Relaxed structures: BaS

One point defect at a time was put into strained BaS: S vacancy; Ba vacancy; S interstitial. The perfect cell has 32 atoms. Its lattice was held, and the atoms relaxed.

BaS (R-3m), under +0.8% of biaxial strain in the (111) plane, relaxed in PBEsol (Quantum ESPRESSO):
{"group": "R-3m", "cell": {"a": 4.521, "c": 10.9}, "sites": [["Ba", "3a", 0, 0, 0], ["S", "3b", 0, 0, 0.5]]}

A neutral S vacancy in BaS (R-3m), under +0.8% of biaxial strain in the (111) plane, 32-atom cell, spin-polarized, relaxed in PBEsol (Quantum ESPRESSO):
{"group": "R-3m", "cell": {"a": 18.083, "c": 10.9}, "sites": [["Ba", "3a", 0, 0, 0], ["Ba", "9e", 0, 0.5, 0], ["Ba", "18f", 0, 0.25, 0], ["Ba", "18h", 0.0854, 0.1708, 0.6706], ["S", "9d", 0, 0.5, 0.5], ["S", "18g", 0, 0.2492, 0.5], ["S", "18h", 0.083, 0.1659, 0.1682]]}

A neutral Ba vacancy in BaS (R-3m), under +0.8% of biaxial strain in the (111) plane, 32-atom cell, spin-polarized, relaxed in PBEsol (Quantum ESPRESSO):
{"group": "R-3m", "cell": {"a": 18.083, "c": 10.9}, "sites": [["Ba", "9e", 0, 0.5, 0], ["Ba", "18f", 0, 0.2484, 0], ["Ba", "18h", 0.0825, 0.165, 0.67], ["S", "3b", 0, 0, 0.5], ["S", "9d", 0, 0.5, 0.5], ["S", "18g", 0, 0.2497, 0.5], ["S", "18h", 0.0878, 0.1756, 0.175]]}

A neutral S interstitial in BaS (R-3m), under +0.8% of biaxial strain in the (111) plane, 32-atom cell, relaxed in PBEsol (Quantum ESPRESSO):
33
Lattice="0 0 10.8998 -9.0415 5.2201 -3.6333 -9.0415 -5.2201 3.6333" pbc="T T T"
Ba -9.032 5.202 -3.504
Ba -11.518 3.449 0.018
Ba -6.832 3.932 -0.02
Ba -8.988 -0.042 0.052
S -2.407 1.377 1.552
S -6.729 1.317 1.815
S -15.721 1.356 1.801
S -11.252 1.195 1.912
S -8.975 5.169 1.861
S -1.295 0.735 3.291
Ba -11.298 -1.289 3.572
Ba -6.785 -1.315 3.576
Ba -8.988 2.639 3.632
Ba -4.41 2.534 3.663
Ba -13.509 2.567 3.685
S -13.557 -0.07 5.449
S -9.023 0.082 5.354
S -4.566 -0.103 5.464
S -11.254 3.93 5.453
S -6.743 3.881 5.483
Ba -11.305 1.295 7.209
Ba -2.214 1.266 7.158
Ba -8.756 -2.208 7.284
Ba -15.831 1.225 7.265
Ba -6.735 1.328 7.256
S -13.635 2.534 8.987
S -11.245 -1.232 9.097
S -9.046 2.478 9.068
S -4.504 2.588 9.054
S -6.671 -1.312 9.179
Ba -4.544 -0.03 10.838
Ba -13.57 -0.07 10.889
S -9.041 -2.677 12.719
